Relaxed structures: SrAlInSnO6

Biaxial strain was applied to SrAlInSnO6 in the (11-20) plane. Positive strain is tensile. The atoms and the rest of the lattice relaxed, so that the only stress is the imposed one.

SrAlInSnO6 (R3), -2% biaxial strain in the (11-20) plane, relaxed in r2SCAN:
10
Lattice="5.079 -3.1304 2.6566 1.832 -6.258 -0.0275 5.0967 -3.149 -2.7114" pbc="T T T"
O 6.56 -7.172 -1.799
O 4.166 -6.549 -1.026
O 6.414 -4.403 -0.912
Al 9.876 -10.309 -0.064
Sn 5.942 -6.203 -0.042
In 2.236 -2.338 -0.025
Sr 0.03 -0.042 0.008
O 7.864 -5.903 0.653
O 5.726 -7.963 1.04
O 5.222 -5.535 1.797

SrAlInSnO6 (R3), -2% biaxial strain in the (11-20) plane, relaxed in PBEsol:
10
Lattice="5.0595 -3.1096 2.6577 1.8118 -6.2377 -0.0273 5.077 -3.1281 -2.7121" pbc="T T T"
O 6.532 -7.149 -1.801
O 4.126 -6.516 -1.026
O 6.378 -4.365 -0.917
Al 9.827 -10.257 -0.064
Sn 5.91 -6.17 -0.042
In 2.229 -2.331 -0.025
Sr 0.033 -0.043 0.008
O 7.843 -5.876 0.652
O 5.701 -7.937 1.046
O 5.188 -5.495 1.801

SrAlInSnO6 (R3), -1% biaxial strain in the (11-20) plane, relaxed in r2SCAN:
10
Lattice="5.1355 -3.1673 2.6562 1.8507 -6.3219 -0.0134 5.1441 -3.1763 -2.683" pbc="T T T"
O 6.62 -7.235 -1.776
O 4.216 -6.624 -0.995
O 6.483 -4.457 -0.886
Al 9.981 -10.42 -0.031
Sn 6.006 -6.271 -0.02
In 2.249 -2.35 -0.012
Sr 0.03 -0.037 0.004
O 7.942 -5.96 0.668
O 5.777 -8.04 1.055
O 5.283 -5.601 1.812

SrAlInSnO6 (R3), -1% biaxial strain in the (11-20) plane, relaxed in PBEsol:
10
Lattice="5.1158 -3.1463 2.657 1.8303 -6.3014 -0.0132 5.1242 -3.1551 -2.6834" pbc="T T T"
O 6.593 -7.212 -1.778
O 4.176 -6.59 -0.994
O 6.447 -4.418 -0.891
Al 9.931 -10.368 -0.031
Sn 5.974 -6.237 -0.02
In 2.242 -2.343 -0.012
Sr 0.033 -0.039 0.004
O 7.92 -5.932 0.667
O 5.751 -8.014 1.061
O 5.249 -5.56 1.816

SrAlInSnO6 (R3), +1% biaxial strain in the (11-20) plane, relaxed in r2SCAN:
10
Lattice="5.2477 -3.2401 2.6561 1.8882 -6.4497 0.0129 5.2397 -3.2318 -2.6302" pbc="T T T"
O 6.742 -7.362 -1.731
O 4.318 -6.772 -0.938
O 6.62 -4.563 -0.835
Al 10.19 -10.641 0.031
Sn 6.134 -6.405 0.02
In 2.277 -2.375 0.011
Sr 0.031 -0.027 -0.004
O 8.096 -6.074 0.697
O 5.876 -8.194 1.084
O 5.405 -5.733 1.84

SrAlInSnO6 (R3), +1% biaxial strain in the (11-20) plane, relaxed in PBEsol:
10
Lattice="5.2274 -3.2185 2.6561 1.8674 -6.4287 0.0127 5.2195 -3.2104 -2.6306" pbc="T T T"
O 6.714 -7.339 -1.734
O 4.277 -6.737 -0.936
O 6.584 -4.524 -0.841
Al 10.139 -10.588 0.031
Sn 6.101 -6.371 0.019
In 2.27 -2.368 0.011
Sr 0.033 -0.029 -0.003
O 8.074 -6.044 0.694
O 5.852 -8.168 1.088
O 5.371 -5.691 1.843

SrAlInSnO6 (R3), +2% biaxial strain in the (11-20) plane, relaxed in r2SCAN:
10
Lattice="5.3035 -3.2761 2.6565 1.9069 -6.5135 0.0253 5.2877 -3.2599 -2.6055" pbc="T T T"
O 6.804 -7.425 -1.709
O 4.369 -6.846 -0.912
O 6.689 -4.616 -0.811
Sn 6.197 -6.473 0.039
In 2.292 -2.389 0.021
Sr 0.031 -0.021 -0.007
Al 10.294 -10.751 0.061
O 8.173 -6.131 0.712
O 5.926 -8.27 1.097
O 5.467 -5.799 1.853

SrAlInSnO6 (R3), +2% biaxial strain in the (11-20) plane, relaxed in PBEsol:
10
Lattice="5.283 -3.2542 2.656 1.8859 -6.4924 0.0249 5.2675 -3.2383 -2.6059" pbc="T T T"
O 6.775 -7.402 -1.712
O 4.327 -6.81 -0.91
O 6.652 -4.576 -0.817
Sn 6.164 -6.438 0.038
In 2.285 -2.382 0.02
Sr 0.033 -0.024 -0.006
Al 10.242 -10.698 0.061
O 8.151 -6.1 0.708
O 5.902 -8.244 1.1
O 5.432 -5.757 1.856

SrAlInSnO6 (R3), +2% biaxial strain in the (11-20) plane, other dimensions held, relaxed in r2SCAN:
10
Lattice="5.2956 -3.268 2.656 1.9069 -6.5135 0 5.2956 -3.268 -2.656" pbc="T T T"
O 6.807 -7.427 -1.761
O 4.375 -6.85 -0.962
O 6.695 -4.624 -0.861
Al 10.294 -10.75 -0.002
Sn 6.2 -6.475 0
In 2.289 -2.388 0.005
Sr 0.027 -0.021 -0.002
O 8.169 -6.125 0.687
O 5.919 -8.267 1.071
O 5.466 -5.796 1.824

SrAlInSnO6 (R3), +2% biaxial strain in the (11-20) plane, other dimensions held, relaxed in PBEsol:
10
Lattice="5.2752 -3.2463 2.6564 1.8859 -6.4924 0 5.2752 -3.2463 -2.6564" pbc="T T T"
O 6.778 -7.404 -1.764
O 4.333 -6.814 -0.96
O 6.658 -4.584 -0.866
Al 10.243 -10.696 -0.001
Sn 6.167 -6.441 0
In 2.282 -2.38 0.005
Sr 0.029 -0.024 -0.002
O 8.148 -6.094 0.685
O 5.894 -8.241 1.076
O 5.432 -5.754 1.828
